MgIn2SeS3 (P1)

MgIn2SeS3 was modelled from MgIn2Se4 (I-4) by replacing 75% of the Se by S in an ordered pattern.

The geometry is from r2SCAN (our DFT code, 500 eV cutoff). Single-point runs followed with the hybrid HSE06 (our DFT code) and HLE17 (VASP). Values from PBEsol (our DFT code) follow a separate relaxation.

Computing times, on virtual CPUs of a shared AMD EPYC server
Method | k-points | One run
r2SCAN (our DFT code) | 6×6×6 | 2.5 min on 1 CPU
PBEsol (our DFT code) | 6×6×6 | 88 s on 1 CPU
r2SCAN+D3(BJ) (our DFT code) | 6×6×6 | 1.7 min on 1 CPU
HLE17 (VASP) | 6×6×6 | not given
HSE06 (our DFT code) | 4×4×4 | 92 s on 2 CPUs
One run is the wall time to compute the 7-atom cell from scratch, at fixed geometry with those k-points, plus any analysis of its bands, orbitals and charges, which differs between methods.

The formation energy's elemental references include the S8 molecule. HLE17 is the meta-GGA TPSS with its exchange raised by a quarter and its correlation halved, for band gaps.

Band gap (eV): r2SCAN gives 2.23, HSE06 gives 2.73, PBEsol gives 1.65, HLE17 gives 2.38
Formation energy (eV/atom): r2SCAN gives −1.001, PBEsol gives −0.788
Volume per atom (Å³): r2SCAN gives 26.38, PBEsol gives 25.57
Mean static permittivity: r2SCAN gives 8.2, PBEsol gives 9.1
Bulk modulus (GPa): PBEsol gives 30
Harmonic-mean electron mass (m_e): r2SCAN gives 0.247, PBEsol gives 0.199, HLE17 gives 0.337
Harmonic-mean hole mass (m_e): r2SCAN gives 0.57, PBEsol gives 0.45
Long-wavelength refractive index: r2SCAN gives 2.26, PBEsol gives 2.43
Shear modulus (GPa): PBEsol gives 15

In r2SCAN the gap is direct; the valence edge is mainly S p and Se p.

At 0 K, r2SCAN finds no imaginary vibration at the zone centre.

The crystal is triclinic (P1). Its primitive cell in POSCAR format:
MgIn2SeS3
1.0
-2.809 2.8257 5.6265
2.8529 -2.8854 5.679
2.8378 2.9143 -5.6567
Mg S Se In
1 3 1 2
Direct
0.9907 0.9929 0.9913
0.6249 0.1304 0.0135
0.8696 0.8874 0.506
0.1123 0.6187 0.9891
0.4053 0.362 0.4951
0.5004 0.5028 0.0042
0.2468 0.7559 0.5007

Mg has 3 S at 2.46 and 1 Se at 2.59 Å; In has 3 S at 2.47 to 2.49 and 1 Se at 2.59 Å.